Relaxed structures: Ag2NiO2

In Ag2NiO2, every Ni atom was replaced by Fe, Co, Cu or Pt. Each began in the structure of Ag2NiO2, and the atoms and the lattice relaxed within its symmetry.

Ag2NiO2 (R-3m), spin-polarized, relaxed in PBE (VASP):
{"group": "R-3m", "cell": {"a": 2.92, "c": 25.151}, "sites": [["Ag", "6c", 0, 0, 0.2126], ["Ni", "3a", 0, 0, 0], ["O", "6c", 0, 0, 0.373]]}

Ag2CoO2 (R-3m), spin-polarized, unstable to distortion according to a learned potential, relaxed in PBE (VASP):
{"group": "R-3m", "cell": {"a": 2.876, "c": 25.636}, "sites": [["Ag", "6c", 0, 0, 0.2122], ["Co", "3a", 0, 0, 0], ["O", "6c", 0, 0, 0.3711]]}

Ag2PtO2 (R-3m), held on the lattice of Ag2NiO2, relaxed in PBE (VASP):
{"group": "R-3m", "cell": {"a": 2.92, "c": 25.152}, "sites": [["Ag", "6c", 0, 0, 0.2093], ["O", "6c", 0, 0, 0.3812], ["Pt", "3a", 0, 0, 0]]}
